Crystal record: Ca2Ag6Zn (P-3m1)

The starting structure is a calculated one from the Alexandria database (agm005725300).

Method
The geometry is from r2SCAN (our DFT code, 500 eV cutoff) under symmetry constraints. Values from PBEsol (our DFT code) and the machine-learned potential PET-MAD-S 1.6 follow a separate relaxation.

Computing times, on virtual CPUs of a shared AMD EPYC server
Method | k-points | One run
r2SCAN (our DFT code) | 6×6×5 | 36 s on 1 CPU
r2SCAN (VASP) | 6×6×5 | not given
PBEsol (our DFT code) | 6×6×5 | 30 s on 1 CPU
MGGAC (VASP) | 6×6×5 | not given
r2SCAN+D3(BJ)-ATM (our DFT code) | 6×6×5 | 36 s on 1 CPU
HSE06 (our DFT code) | 6×6×5 | 72 s on 6 CPUs
HSE12s (our DFT code) | 6×6×5 | 73 s on 6 CPUs
PET-MAD-S 1.6 | n/a | under 1 s on 1 CPU
One run is the wall time to compute the 9-atom cell from scratch, at fixed geometry with those k-points, plus any analysis of its bands, orbitals and charges, which differs between methods.

The density of states is a broadened average over interpolated bands, and can be 20% or more from the value at the Fermi level itself.

Properties
Property | r2SCAN | PBEsol | PET-MAD-S 1.6
Formation energy (eV/atom) | −0.202 | −0.204 | −0.196
Volume per atom (Å³) | 20.54 | 19.90 | 20.56
Bulk modulus (GPa) | n/a | 74 | 63
Density of states at E_F (states/eV per atom) | 0.23 | 0.25 | n/a
Shear modulus (GPa) | n/a | 17 | 15
Debye temperature from elasticity (K) | n/a | 189 | 177
Highest phonon at Γ (cm⁻¹) | n/a | 208 | 196

It has no band gap in r2SCAN. It has none in HSE06 or HSE12s either. With 8×8×7 k-points in place of 6×6×5, r2SCAN gives a density of states at E_F of 0.27 states/eV per atom.

Stability
At 0 K, PBEsol finds no imaginary vibration at the zone centre.

Structure
The crystal is trigonal (P-3m1). Its primitive cell in POSCAR format:
Ca2Ag6Zn
1.0
5.915 0 0
-2.9575 5.1226 0
0 0 6.1003
Ca Zn Ag
2 1 6
Direct
0.3333 0.6667 0.1473
0.6667 0.3333 0.8527
0 0 0
0.1738 0.8262 0.6788
0.8262 0.1738 0.3212
0.1738 0.3475 0.6788
0.8262 0.6525 0.3212
0.6525 0.8262 0.6788
0.3475 0.1738 0.3212